Relaxed structures: TaRh2Ni

One point defect at a time was put into TaRh2Ni: Ni vacancy; Rh-on-Ni antisite; Rh vacancy. The perfect cell has 32 atoms. Its lattice was held, and the atoms relaxed.

TaRh2Ni (P4/mmm), relaxed in PBEsol:
{"group": "P4/mmm", "cell": {"a": 3.83, "c": 3.687}, "sites": [["Ni", "1c", 0.5, 0.5, 0], ["Rh", "2e", 0, 0.5, 0.5], ["Ta", "1a", 0, 0, 0]]}

A neutral Ni vacancy in TaRh2Ni (P4/mmm), 32-atom cell, relaxed in r2SCAN:
{"group": "I4/mmm", "cell": {"a": 7.705, "c": 14.762}, "sites": [["Ni", "2a", 0, 0, 0], ["Ni", "4c", 0, 0.5, 0], ["Ni", "4d", 0, 0.5, 0.25], ["Ni", "4e", 0, 0, 0.2507], ["Rh", "16n", 0, 0.2497, 0.3751], ["Rh", "16n", 0, 0.2498, 0.1244], ["Ta", "8f", 0.25, 0.25, 0.25], ["Ta", "8h", 0.246, 0.246, 0.5]]}

A neutral Ni vacancy in TaRh2Ni (P4/mmm), 32-atom cell, relaxed in PBEsol:
{"group": "I4/mmm", "cell": {"a": 7.661, "c": 14.748}, "sites": [["Ni", "2a", 0, 0, 0], ["Ni", "4c", 0, 0.5, 0], ["Ni", "4d", 0, 0.5, 0.25], ["Ni", "4e", 0, 0, 0.2506], ["Rh", "16n", 0, 0.2496, 0.375], ["Rh", "16n", 0, 0.2498, 0.1244], ["Ta", "8f", 0.25, 0.25, 0.25], ["Ta", "8h", 0.246, 0.246, 0.5]]}

A neutral Rh-on-Ni antisite in TaRh2Ni (P4/mmm), 32-atom cell, relaxed in r2SCAN:
{"group": "I4/mmm", "cell": {"a": 7.705, "c": 14.762}, "sites": [["Ni", "2a", 0, 0, 0], ["Ni", "4c", 0, 0.5, 0], ["Ni", "4d", 0, 0.5, 0.25], ["Ni", "4e", 0, 0, 0.2491], ["Rh", "2b", 0, 0, 0.5], ["Rh", "16n", 0, 0.2499, 0.1249], ["Rh", "16n", 0, 0.2522, 0.3732], ["Ta", "8f", 0.25, 0.25, 0.25], ["Ta", "8h", 0.2495, 0.2495, 0]]}

A neutral Rh-on-Ni antisite in TaRh2Ni (P4/mmm), 32-atom cell, relaxed in PBEsol:
{"group": "I4/mmm", "cell": {"a": 7.661, "c": 14.748}, "sites": [["Ni", "2a", 0, 0, 0], ["Ni", "4c", 0, 0.5, 0], ["Ni", "4d", 0, 0.5, 0.25], ["Ni", "4e", 0, 0, 0.2491], ["Rh", "2b", 0, 0, 0.5], ["Rh", "16n", 0, 0.2499, 0.125], ["Rh", "16n", 0, 0.2522, 0.3734], ["Ta", "8f", 0.25, 0.25, 0.25], ["Ta", "8h", 0.2494, 0.2494, 0]]}

A neutral Rh vacancy in TaRh2Ni (P4/mmm), 32-atom cell, relaxed in r2SCAN:
{"group": "Immm", "cell": {"a": 7.705, "b": 7.705, "c": 14.762}, "sites": [["Ni", "8l", 0, 0.2486, 0.3755], ["Ni", "8l", 0, 0.2514, 0.1258], ["Rh", "2b", 0, 0.5, 0.5], ["Rh", "2c", 0, 0, 0.5], ["Rh", "2d", 0, 0.5, 0], ["Rh", "4i", 0, 0, 0.2481], ["Rh", "4j", 0, 0.5, 0.2552], ["Rh", "8k", 0.25, 0.25, 0.25], ["Rh", "8n", 0.2451, 0.2465, 0], ["Ta", "8m", 0.2421, 0, 0.1211], ["Ta", "8m", 0.2493, 0.5, 0.1262]]}

A neutral Rh vacancy in TaRh2Ni (P4/mmm), 32-atom cell, relaxed in PBEsol:
{"group": "Immm", "cell": {"a": 7.661, "b": 7.661, "c": 14.748}, "sites": [["Ni", "8l", 0, 0.2491, 0.3755], ["Ni", "8l", 0, 0.2517, 0.1259], ["Rh", "2b", 0, 0.5, 0.5], ["Rh", "2c", 0, 0, 0.5], ["Rh", "2d", 0, 0.5, 0], ["Rh", "4i", 0, 0, 0.2483], ["Rh", "4j", 0, 0.5, 0.255], ["Rh", "8k", 0.25, 0.25, 0.25], ["Rh", "8n", 0.245, 0.247, 0], ["Ta", "8m", 0.242, 0, 0.1212], ["Ta", "8m", 0.2494, 0.5, 0.1261]]}
